Computed properties of TaNiCuAl (F-43m)

This crystal was derived from TaIrCuAl (F-43m) by replacing Ir by Ni.

How was it computed?
We optimised the atoms and lattice with plane-wave r2SCAN in VASP, keeping the symmetry. For comparison we relaxed it with the machine-learned potential PET-OMAD-S.

Computing times, on virtual CPUs of a shared AMD EPYC server
Method | k-points | One run
r2SCAN (VASP) | 10×10×10 | not given
SCAN (VASP) | 10×10×10 | not given
mBEEF (VASP) | 10×10×10 | not given
PET-OMAD-S | n/a | under 1 s on 1 CPU
PBEsol+DMFT (w2dynamics) | 18×18×18 | 6 min on 8 CPUs
One run is the wall time to compute the 4-atom cell from scratch, at fixed geometry with those k-points, plus any analysis of its bands, orbitals and charges, which differs between methods. DMFT's k-points and times are for primitive cells, which can have fewer atoms, and one run covers its bands and all the iterations of its loop.

The properties listed below are for a state with no moment on Ni. The thermal expansion is from quasi-harmonic theory to first order, for the perfect crystal. Against 74 measured crystals, r2SCAN's mean coefficient was typically 10% off, and one time in ten 30% or more. PBEsol's was no worse, at 9% and 21%. The phonons were computed in supercells, with k-meshes of their own and a smearing of 0.3 eV. The learned potential's expansion is only a rough guide: typically 10% off PBEsol's, and at times a third or more. A metal's electrons add a small part, which the learned potential leaves out. The heat capacity is that of harmonic phonons and any free electrons at the static lattice, with the work of expansion. Against 65 measured crystals, the heat capacity in r2SCAN or PBEsol was typically 1.5% off, and one time in ten 5% or more.

Where are the atoms?
Cubic, F-43m (No. 216), with a = 5.992 Å
Al 4b (0, 0, 1/2)
Cu 4d (1/4, 1/4, 3/4)
Ta 4a (0, 0, 0)
Ni 4c (1/4, 1/4, 1/4)

What does the calculation predict?
Property | Method and value
Formation energy (eV/atom) | r2SCAN gives −0.284
Volume per atom (Å³) | r2SCAN gives 13.44, PET-OMAD-S gives 13.31
Mean linear thermal expansion coefficient at 300 K (10⁻⁶/K) | r2SCAN gives 9.23, PET-OMAD-S gives 11.50
Heat capacity at constant pressure at 300 K (J/(K·mol of atoms)) | r2SCAN gives 23.9, PET-OMAD-S gives 23.8

It has no band gap in r2SCAN, and the states at the Fermi level are mainly Ni d and Ta d. Dynamical mean-field theory (PBEsol+DMFT in w2dynamics; U = 8.5 eV and J = 0.93 eV on Ni d) describes the paramagnet at 600 K. Such results depend on U and J. The paramagnet is a Fermi liquid. It has a mass enhancement of 1.1 and no large unscreened d moment.

What is known of its stability?
At 0 K, r2SCAN finds no imaginary vibration at the zone centre.